Computed properties of AlTaC2 (P63mc)

This crystal was derived from AlVC2 (P63mc; itself made from SiC by substitution) by replacing V by Ta.

Method
VASP relaxed the cell in PBEsol, with PBE PAW potentials (C, Al, Ta_pv), a 520 eV cutoff, Gaussian smearing of 0.02 eV. That geometry also served for the hybrid PBE0 (PySCF). A copy was also relaxed with the machine-learned potential PET-OMat-S.

Computing times, on virtual CPUs of a shared server
Method | k-points | One run
PBEsol (VASP) | 9×9×3 | not given
r2SCAN (Quantum ESPRESSO) | 9×9×3 | 6.6 min on 2 CPUs
PBE0 (PySCF) | 5×5×2 | not given
PET-OMat-S | n/a | under 1 s on 1 CPU
One run is the wall time to compute the 8-atom cell from scratch, at fixed geometry with those k-points, plus any analysis of its bands, orbitals and charges, which differs between methods.

The PBE0 k-mesh misses a band edge, which was reached by a step of 0.66 eV along the PBEsol bands. The formation energy's elemental references include diamond-cubic C.

Structure
The crystal is hexagonal, P63mc (No. 186), with a = 3.442 Å, c = 10.057 Å. Its sites are C 2b (2/3, 1/3, 0.2563), 2a (0, 0, 0.0069); Al 2b (2/3, 1/3, 0.0530); Ta 2a (0, 0, 0.3078). Ta has 4 C at 2.00 to 2.05 Å; Al has 4 C at 2.04 Å.

Properties
Property | Method and value
Band gap (eV) | PBEsol gives 0.66, PBE0 gives 2.09
Formation energy (eV/atom) | PBEsol gives 0.030, PET-OMat-S gives −0.028
Volume per atom (Å³) | PBEsol gives 12.90, PET-OMat-S gives 13.26
Bulk modulus (GPa) | PBEsol gives 165, PET-OMat-S gives 161
Harmonic-mean electron mass (m_e) | PBEsol gives 0.436
Harmonic-mean hole mass (m_e) | PBEsol gives 0.74

In PBEsol the gap is indirect; the valence edge is mainly C p; the conduction edge is mainly Ta d. Local-orbital optB88-vdW in the program CP2K disagrees on the formation energy, giving −0.231 eV/atom.

Stability
At 0 K, PBEsol finds no imaginary vibration at the zone centre. In PBEsol it is unstable against its elements.